Relaxed structures: W

Biaxial strain was applied to pure W in the (110) plane. Positive strain is tensile. The atoms and the rest of the lattice relaxed, so that the only stress is the imposed one.

W (Im-3m), -0.5% biaxial strain in the (110) plane, relaxed in PBEsol (VASP):
{"group": "Fmmm", "cell": {"a": 3.139, "b": 4.44, "c": 4.482}, "sites": [["W", "4a", 0, 0, 0]]}

W (Im-3m), -1% biaxial strain in the (110) plane, relaxed in PBEsol (VASP):
{"group": "Fmmm", "cell": {"a": 3.124, "b": 4.418, "c": 4.503}, "sites": [["W", "4a", 0, 0, 0]]}

W (Im-3m), -1.5% biaxial strain in the (110) plane, relaxed in PBEsol (VASP):
{"group": "Fmmm", "cell": {"a": 3.108, "b": 4.395, "c": 4.522}, "sites": [["W", "4a", 0, 0, 0]]}

W (Im-3m), -1.5% biaxial strain in the (110) plane, other dimensions held, relaxed in PBEsol (VASP):
{"group": "Fmmm", "cell": {"a": 3.108, "b": 4.395, "c": 4.462}, "sites": [["W", "4a", 0, 0, 0]]}
